Bi3Sb2Te (P-3m1)

This crystal was derived from Y3Sb2Te (P-3m1) by replacing Y by Bi.

Our DFT code relaxed the cell in PBEsol, with our DFT code's soft PAW datasets, plane waves to 420 eV, Gaussian smearing of 0.1 eV. That geometry also served for PBEsol+SOC (VASP). A copy was also relaxed with the hybrid HSE06 (our DFT code) and the machine-learned potential PET-OMat-S.

Computing times, on virtual CPUs of a shared AMD EPYC server
Method | k-points | One run
PBEsol (our DFT code) | 12×12×4 | 43 s on 2 CPUs
PBEsol+SOC (VASP) | 12×12×4 | not given
r2SCAN (our DFT code) | 12×12×4 | 51 s on 1 CPU
TM (VASP) | 12×12×4 | not given
HSE06 (our DFT code) | 10×10×3 | 1.9 min on 8 CPUs
PET-OMat-S | n/a | under 1 s on 1 CPU
One run is the wall time to compute the 6-atom cell from scratch, at fixed geometry with those k-points, plus any analysis of its bands, orbitals and charges, which differs between methods.

HSE06 tends to make a metal's bands too wide and its moments too large, so a GGA is often nearer to measurement. The density of states is a broadened average over interpolated bands, and can be 20% or more from the value at the Fermi level itself.

Formation energy (eV/atom): PBEsol gives −0.027, HSE06 gives 0.007, PET-OMat-S gives 0.000
Volume per atom (Å³): PBEsol gives 31.60, HSE06 gives 32.03, PET-OMat-S gives 32.90
Bulk modulus (GPa): PET-OMat-S gives 48
Density of states at E_F (states/eV per atom): PBEsol gives 0.59, HSE06 gives 0.52, PBEsol+SOC gives 0.48
Highest phonon at Γ (cm⁻¹): PBEsol gives 125, PET-OMat-S gives 123

It has no band gap in PBEsol, and the states at the Fermi level are mainly Bi p. It has none in HSE06 either.

At 0 K, PBEsol finds no imaginary vibration at the zone centre, though PET-OMat-S finds it unstable, with imaginary vibration at the zone centre (down to 37i cm⁻¹).

Trigonal, P-3m1 (No. 164), with a = 4.525 Å, c = 10.694 Å
Bi 1a (0, 0, 0), 2d (1/3, 2/3, 0.3246)
Sb 2d (2/3, 1/3, 0.1660)
Te 1b (0, 0, 1/2)